Crystal record: MgZr3 (Cmcm)

The starting structure is a calculated one from the Open Quantum Materials Database.

PBEsol: plane-wave DFT, gave the structure
HSE06: hybrid DFT, relaxed for itself
PET-MAD-S 1.6: machine-learned potential, relaxed for itself

Computing times, on virtual CPUs of a shared AMD EPYC server
Method | k-points | One run
PBEsol | 7×7×7 | 40 s on 1 CPU
r2SCAN | 7×7×7 | 44 s on 1 CPU
HSE06 | 6×6×6 | 39 s on 6 CPUs
PET-MAD-S 1.6 | n/a | under 1 s on 1 CPU
One run is the wall time to compute the 8-atom cell from scratch, at fixed geometry with those k-points, plus any analysis of its bands, orbitals and charges, which differs between methods.

The resistivity is only the part that phonons cause in a perfect, ordered crystal, by the Boltzmann equation with harmonic phonons and no thermal expansion. In tests, half of 74 compounds measured 1.1 to 2 times r2SCAN's value, or 1.2 to 2.1 times PBEsol's, in part from their defects. A quarter measured more, carbides often several times as much, and a few about a third less than was computed. With a mean free path under about 3 nm a real metal's resistivity begins to saturate. That is left out, and may be why PBEsol puts titanium's and vanadium's about 25% high. The mean over directions is the inverse of the mean conductivity, and is near a polycrystal's value. HSE06 tends to make a metal's bands too wide and its moments too large, so a GGA is often nearer to measurement. The density of states is a broadened average over interpolated bands, and can be 20% or more from the value at the Fermi level itself.

{"space_group": "Cmcm (No. 63)", "abc_angstrom": [6.493, 10.804, 5.034], "angles": [90, 90, 90], "sites": [["Mg", "4c", 0, 0.0881, 0.75], ["Zr", "4c", 0, 0.4137, 0.25], ["Zr", "8g", 0.2581, 0.1614, 0.25]]}

Property | PBEsol | HSE06 | PET-MAD-S 1.6
Formation energy (eV/atom) | 0.067 | 0.090 | 0.058
Volume per atom (Å³) | 22.07 | 22.97 | 22.94
Resistivity from phonons at 300 K (mean over directions), in μΩ cm | 105 | n/a | n/a
Bulk modulus (GPa) | 82 | n/a | 69
Density of states at E_F (states/eV per atom) | 1.17 | 0.73 | n/a

It has no band gap in PBEsol, and the states at the Fermi level are mainly Zr d. It has none in HSE06 either.

At 0 K, PBEsol finds no imaginary vibration in a supercell of 64 atoms. In PBEsol it is unstable against its elements.